TiNiPt2Al2 (Amm2)

This crystal was modelled from TiCoPt2Al2 (Amm2; itself made from TiAl2 by substitution) by replacing Co by Ni.

How was it computed?
r2SCAN: meta-GGA DFT (our DFT code), gave the structure
HSE06: hybrid DFT (our DFT code), at the r2SCAN geometry
PET-OMat-S: machine-learned potential, relaxed for itself
HSE12: hybrid DFT (our DFT code), at the r2SCAN geometry

Computing times, on virtual CPUs of a shared AMD EPYC server
Method | k-points | One run
r2SCAN (our DFT code) | 9×10×10 | 86 s on 1 CPU
r2SCAN (GPAW) | 9×10×10 | not given
r2SCAN+rVV10 (our DFT code) | 9×10×10 | 54 s on 1 CPU
HSE06 (our DFT code) | 9×10×10 | 1.6 min on 8 CPUs
HSE12 (our DFT code) | 9×10×10 | 85 s on 8 CPUs
PET-OMat-S | n/a | under 1 s on 1 CPU
One run is the wall time to compute the 6-atom cell from scratch, at fixed geometry with those k-points, plus any analysis of its bands, orbitals and charges, which differs between methods.

The properties listed below are for a state with no moment on Ni. HSE06 tends to make a metal's bands too wide and its moments too large, so a GGA is often nearer to measurement. HSE12 tends to make a metal's bands too wide and its moments too large, so a GGA is often nearer to measurement. HSE12 is a refit of the screened hybrid HSE06, with more exact exchange. The density of states is a broadened average over interpolated bands, and can be 20% or more from the value at the Fermi level itself.

Where are the atoms?
The crystal is orthorhombic (Amm2). Its primitive cell in extended XYZ format, in Å:
6
Lattice="3.9222 0 0 0 1.9288 5.6015 0 -1.9288 5.6015" pbc="T T T"
Al 0 0 5.533
Al 1.961 0 11.086
Ti 0 0 2.037
Ni 0 0 9.497
Pt 1.961 0 3.761
Pt 1.961 0 7.297

What is known of its stability?
At 0 K, PBEsol in our DFT code finds no imaginary vibration at the zone centre.

What does the calculation predict?
Formation energy (eV/atom): r2SCAN gives −0.804, PET-OMat-S gives −0.765
Volume per atom (Å³): r2SCAN gives 14.13, PET-OMat-S gives 14.37
Bulk modulus (GPa): PET-OMat-S gives 167
Density of states within 0.4 eV of E_F (states/eV per atom): r2SCAN gives 0.65, HSE06 gives 0.50, HSE12 gives 0.46

It has no band gap in r2SCAN. It has none in HSE06 or HSE12 either.